Trigonal HfZrS2 from first principles

The starting structure is that of ZrN (Fm-3m), with half of the Zr replaced by Hf and N replaced by S in one ordered arrangement.

Method
Structure relaxed by PBEsol in the program VASP. Relaxed separately: the machine-learned potential PET-OMat-S.

Computing times, on virtual CPUs of a shared server
Method | k-points | One run
PBEsol (VASP) | 11×11×11 | 2.4 min on 1 CPU
PET-OMat-S | n/a | under 1 s on 1 CPU
One run is the wall time to compute the 4-atom cell from scratch, at fixed geometry with those k-points, plus any analysis of its bands, orbitals and charges, which differs between methods.

A machine-learned potential finds that this structure, once disturbed, distorts and gains at least 123 meV per atom. The density of states is a broadened average over interpolated bands, and can be 20% or more from the value at the Fermi level itself. The formation energy's elemental references include the S8 molecule. The Fermi velocity is from interpolated bands, which at times puts it 10 to 20% too low.

Structure
data_HfZrS2
_symmetry_space_group_name_H-M 'R-3m'
_symmetry_Int_Tables_number 166
_cell_length_a 3.627
_cell_length_b 3.627
_cell_length_c 17.837
_cell_angle_alpha 90
_cell_angle_beta 90
_cell_angle_gamma 120
loop_
_atom_site_label
_atom_site_fract_x
_atom_site_fract_y
_atom_site_fract_z
S1 0 0 0.2521
Zr1 0 0 0.5
Hf1 0 0 0

Properties
Property | PBEsol | PET-OMat-S
Formation energy (eV/atom) | −1.407 | −1.248
Volume per atom (Å³) | 16.93 | 17.59
Bulk modulus (GPa) | n/a | 136
Density of states at E_F (states/eV per atom) | 0.64 | n/a
Mean Fermi velocity (10⁵ m/s) | 7.0 | n/a

It has no band gap in PBEsol, and the states at the Fermi level are mainly Zr d and Hf d. With 15×15×15 k-points in place of 11×11×11, PBEsol gives a mean Fermi velocity of 7.8 × 10⁵ m/s.

Stability
At 0 K, PET-OMat-S finds it unstable, with imaginary vibration at the zone centre (down to 34i cm⁻¹).